Relaxed structures: LuSe

Films of LuSe with (110) faces were cut to different thicknesses. Each has the bulk's composition, and bare surfaces. The in-plane lattice was held at the bulk's, and all atoms relaxed.

LuSe (Fm-3m), relaxed in PBE (Quantum ESPRESSO):
{"group": "Fm-3m", "cell": {"a": 5.615}, "sites": [["Lu", "4a", 0, 0, 0], ["Se", "4b", 0, 0, 0.5]]}

The (110) surface of LuSe (Fm-3m), 4.0 Å film, relaxed in PBE (Quantum ESPRESSO):
4
Lattice="3.9701 0 0 0 5.6146 0 0 0 14.9907" pbc="T T F"
Se 1.985 0 6.236
Lu 1.985 2.807 6.942
Lu 0 0 8.049
Se 0 2.807 8.755

The (110) surface of LuSe (Fm-3m), 8.0 Å film, relaxed in PBE (Quantum ESPRESSO):
8
Lattice="3.9701 0 0 0 5.6146 0 0 0 18.9722" pbc="T T F"
Se 1.985 0 6.379
Lu 1.985 2.807 6.677
Lu 0 0 8.409
Se 0 2.807 8.561
Se 1.985 0 10.411
Lu 1.985 2.807 10.563
Lu 0 0 12.295
Se 0 2.807 12.594

The (110) surface of LuSe (Fm-3m), 11.9 Å film, relaxed in PBE (Quantum ESPRESSO):
12
Lattice="3.9701 0 0 0 5.6146 0 0 0 22.9536" pbc="T T F"
Se 1.985 0 6.371
Lu 1.985 2.807 6.675
Lu 0 0 8.362
Se 0 2.807 8.529
Se 1.985 0 10.446
Lu 1.985 2.807 10.454
Lu 0 0 12.499
Se 0 2.807 12.508
Se 1.985 0 14.424
Lu 1.985 2.807 14.592
Lu 0 0 16.278
Se 0 2.807 16.583

The (110) surface of LuSe (Fm-3m), 15.9 Å film, relaxed in PBE (Quantum ESPRESSO):
16
Lattice="3.9701 0 0 0 5.6146 0 0 0 26.9351" pbc="T T F"
Se 1.985 0 6.359
Lu 1.985 2.807 6.668
Lu 0 0 8.352
Se 0 2.807 8.54
Se 1.985 0 10.432
Lu 1.985 2.807 10.496
Lu 0 0 12.449
Se 0 2.807 12.498
Se 1.985 0 14.437
Lu 1.985 2.807 14.486
Lu 0 0 16.439
Se 0 2.807 16.503
Se 1.985 0 18.395
Lu 1.985 2.807 18.583
Lu 0 0 20.267
Se 0 2.807 20.576
